Relaxed structures: Ta2WMoC4

Films of Ta2WMoC4 with (11-20) faces were cut to different thicknesses. Each has the bulk's composition, and bare surfaces. The in-plane lattice was held at the bulk's, and all atoms relaxed.

The (11-20) surface of Ta2WMoC4 (P3m1), 4.4 Å film, relaxed in r2SCAN:
24
Lattice="11.4071 0 0 0 5.1482 0 0 0 15.9528" pbc="T T F"
C 7.132 0.933 6.622
Ta 5.679 2.41 6.56
Ta 8.575 2.415 6.57
Mo 0.032 2.497 6.639
W 2.818 2.469 6.646
C 1.418 1.009 6.692
C 4.187 0.97 6.668
C 10.082 0.992 6.679
Ta 5.689 0.025 7.976
Ta 8.58 0.029 7.976
C 7.121 3.362 7.976
C 1.439 3.502 7.976
C 4.239 3.454 7.976
C 10.013 3.463 7.976
Mo 0.013 5.127 7.976
W 2.838 5.132 7.976
C 7.132 0.933 9.331
C 1.418 1.009 9.26
C 4.187 0.97 9.285
C 10.082 0.992 9.273
Mo 0.032 2.497 9.314
W 2.818 2.469 9.307
Ta 5.679 2.41 9.393
Ta 8.575 2.415 9.383

The (11-20) surface of Ta2WMoC4 (P3m1), 4.4 Å film, relaxed in PBEsol:
24
Lattice="11.3766 0 0 0 5.1145 0 0 0 15.9528" pbc="T T F"
C 7.113 0.928 6.637
Ta 5.666 2.408 6.56
Ta 8.552 2.414 6.57
Mo 0.029 2.484 6.646
C 1.412 0.996 6.703
C 4.18 0.964 6.678
C 10.053 0.986 6.695
W 2.812 2.456 6.65
Ta 5.674 0.019 7.976
Ta 8.556 0.023 7.976
C 7.104 3.328 7.976
C 4.226 3.42 7.976
C 9.992 3.429 7.976
C 1.429 3.467 7.976
Mo 0.013 5.093 7.976
W 2.829 5.096 7.976
C 1.412 0.996 9.249
C 7.113 0.928 9.316
C 4.18 0.964 9.275
C 10.053 0.986 9.257
Mo 0.029 2.484 9.307
W 2.812 2.456 9.303
Ta 5.666 2.408 9.392
Ta 8.552 2.414 9.382

The (11-20) surface of Ta2WMoC4 (P3m1), 5.9 Å film, relaxed in r2SCAN:
32
Lattice="11.4071 0 0 0 5.1482 0 0 0 17.4292" pbc="T T F"
Ta 5.674 2.388 6.52
Ta 8.577 2.416 6.538
C 7.132 0.963 6.648
C 1.419 1.001 6.729
C 4.204 0.983 6.717
C 10.06 1.001 6.725
W 2.817 2.442 6.675
Mo 0.032 2.459 6.654
C 4.227 3.44 7.932
C 7.125 3.397 7.882
C 10.034 3.445 7.933
C 1.431 3.492 7.949
Mo 0.009 0.007 8.003
W 2.836 0.001 7.993
Ta 5.694 0.012 7.978
Ta 8.58 0.011 7.968
Mo 0.009 2.581 9.426
W 2.836 2.575 9.436
C 7.125 0.823 9.547
C 1.431 0.918 9.48
C 4.227 0.866 9.497
C 10.034 0.871 9.496
Ta 5.694 2.586 9.451
Ta 8.58 2.585 9.461
C 1.419 3.575 10.701
C 4.204 3.557 10.712
C 10.06 3.575 10.704
C 7.132 3.537 10.781
Mo 0.032 5.033 10.775
W 2.817 5.016 10.754
Ta 5.674 4.962 10.91
Ta 8.577 4.99 10.891

The (11-20) surface of Ta2WMoC4 (P3m1), 5.9 Å film, relaxed in PBEsol:
32
Lattice="11.3766 0 0 0 5.1145 0 0 0 17.4292" pbc="T T F"
Ta 5.658 2.401 6.531
Ta 8.559 2.423 6.544
C 1.412 0.987 6.732
C 4.197 0.98 6.723
C 7.114 0.97 6.674
C 10.029 0.998 6.738
Mo 0.034 2.449 6.663
W 2.807 2.434 6.679
C 4.215 3.406 7.947
C 7.108 3.366 7.901
C 10.01 3.411 7.948
Mo 0.01 0.001 8.004
Ta 5.678 0.003 7.969
Ta 8.555 0.003 7.965
C 1.422 3.451 7.968
W 2.827 5.109 7.991
Mo 0.01 2.559 9.425
W 2.827 2.552 9.438
C 4.215 0.849 9.482
C 7.108 0.809 9.529
C 1.422 0.894 9.461
C 10.01 0.854 9.481
Ta 5.678 2.56 9.46
Ta 8.555 2.561 9.464
C 1.412 3.544 10.697
C 4.197 3.537 10.706
C 10.029 3.555 10.691
C 7.114 3.527 10.755
Mo 0.034 5.006 10.766
W 2.807 4.991 10.75
Ta 5.658 4.958 10.898
Ta 8.559 4.98 10.885

The (11-20) surface of Ta2WMoC4 (P3m1), 7.4 Å film, relaxed in r2SCAN:
40
Lattice="11.4071 0 0 0 5.1482 0 0 0 18.9055" pbc="T T F"
Ta 5.667 2.391 6.523
Ta 8.589 2.402 6.534
C 7.133 0.966 6.588
Mo 0.042 2.477 6.645
C 4.171 0.983 6.703
C 10.094 0.996 6.716
W 2.811 2.455 6.665
C 1.416 1.007 6.751
C 7.128 3.411 7.833
Ta 5.691 0.023 7.944
Ta 8.574 0.024 7.944
C 4.22 3.435 7.952
C 10.037 3.44 7.952
C 1.428 3.472 7.979
Mo 0.013 5.138 8.014
W 2.832 5.139 8.008
C 4.221 0.843 9.453
C 7.127 0.83 9.453
C 1.429 0.866 9.453
C 10.041 0.851 9.453
Mo 0.008 2.586 9.453
W 2.837 2.577 9.453
Ta 5.699 2.583 9.453
Ta 8.569 2.58 9.453
C 1.428 3.472 10.927
Mo 0.013 5.138 10.891
W 2.832 5.139 10.898
Ta 5.691 0.023 10.962
Ta 8.574 0.024 10.961
C 4.22 3.435 10.954
C 10.037 3.44 10.954
C 7.128 3.411 11.073
C 1.416 1.007 12.155
C 4.171 0.983 12.203
C 10.094 0.996 12.19
W 2.811 2.455 12.241
C 7.133 0.966 12.318
Mo 0.042 2.477 12.261
Ta 5.667 2.391 12.382
Ta 8.589 2.402 12.372

The (11-20) surface of Ta2WMoC4 (P3m1), 7.4 Å film, relaxed in PBEsol:
40
Lattice="11.3766 0 0 0 5.1145 0 0 0 18.9055" pbc="T T F"
Ta 5.655 2.393 6.527
Ta 8.563 2.406 6.539
C 7.114 0.96 6.622
C 4.167 0.982 6.718
C 10.061 0.999 6.74
Mo 0.044 2.471 6.659
W 2.8 2.453 6.676
C 1.41 0.997 6.762
Ta 5.676 0.016 7.946
Ta 8.552 0.018 7.948
C 7.109 3.371 7.859
C 1.42 3.439 7.996
C 4.213 3.404 7.962
C 10.012 3.41 7.962
Mo 0.013 5.104 8.021
W 2.823 5.104 8.01
C 4.212 0.836 9.453
C 7.109 0.821 9.453
C 10.014 0.846 9.453
C 1.423 0.856 9.453
Mo 0.007 2.563 9.453
W 2.832 2.553 9.453
Ta 5.687 2.561 9.453
Ta 8.543 2.558 9.453
C 1.42 3.439 10.91
C 4.213 3.404 10.944
C 10.012 3.41 10.944
Mo 0.013 5.104 10.884
W 2.823 5.104 10.895
Ta 5.676 0.016 10.959
Ta 8.552 0.018 10.958
C 7.109 3.371 11.047
C 1.41 0.997 12.144
C 4.167 0.982 12.187
C 10.061 0.999 12.165
Mo 0.044 2.471 12.247
W 2.8 2.453 12.23
C 7.114 0.96 12.283
Ta 5.655 2.393 12.378
Ta 8.563 2.406 12.367
